Crystal record: Sc6FeZn5 (Immm)

The starting structure is a calculated one from the Alexandria database (agm006133492).

Method
The geometry is from r2SCAN (our DFT code, 500 eV cutoff) under symmetry constraints. Single-point runs followed with the hybrid HSE06 (our DFT code). Values from PBEsol (our DFT code) and the machine-learned potential MACE-MPA-0 follow a separate relaxation.

Computing times, on virtual CPUs of a shared AMD EPYC server
Method | k-points | One run
r2SCAN (our DFT code) | 7×7×7 | 1.7 min on 1 CPU
r2SCAN (VASP) | 7×7×7 | not given
PBEsol (our DFT code) | 7×7×7 | 69 s on 1 CPU
r2SCAN (our DFT code, second run) | 7×7×7 | 73 s on 1 CPU
HSE06 (our DFT code) | 7×7×7 | 54 s on 12 CPUs
MACE-MPA-0 | n/a | under 1 s on 1 CPU
One run is the wall time to compute the 12-atom cell from scratch, at fixed geometry with those k-points, plus any analysis of its bands, orbitals and charges, which differs between methods.

The properties listed below are for a state with no moment on Fe. HSE06 tends to make a metal's bands too wide and its moments too large, so a GGA is often nearer to measurement. The density of states is a broadened average over interpolated bands, and can be 20% or more from the value at the Fermi level itself.

Structure
The crystal is orthorhombic, Immm (No. 71), with a = 4.635 Å, b = 6.657 Å, c = 13.858 Å. Its sites are Sc 4g (0, 0.235, 0), 8l (0, 0.259, 0.3397); Fe 2b (1/2, 0, 0); Zn 2c (0, 0, 1/2), 4i (0, 0, 0.1697), 4j (0, 1/2, 0.1657).

Stability
At 0 K, PBEsol finds no imaginary vibration at the zone centre.

Properties
Formation energy (eV/atom): r2SCAN gives −0.334, PBEsol gives −0.349, MACE-MPA-0 gives −0.329
Volume per atom (Å³): r2SCAN gives 17.82, PBEsol gives 17.33, MACE-MPA-0 gives 18.08
Bulk modulus (GPa): PBEsol gives 90, MACE-MPA-0 gives 67
Density of states within 0.4 eV of E_F (states/eV per atom): r2SCAN gives 0.62, HSE06 gives 0.47, PBEsol gives 0.70
Shear modulus (GPa): PBEsol gives 47, MACE-MPA-0 gives 40
Debye temperature from elasticity (K): PBEsol gives 384, MACE-MPA-0 gives 357
Highest phonon at Γ (cm⁻¹): PBEsol gives 251, MACE-MPA-0 gives 204

It has no band gap in r2SCAN, and the states at the Fermi level are mainly Sc d. It has none in HSE06 either.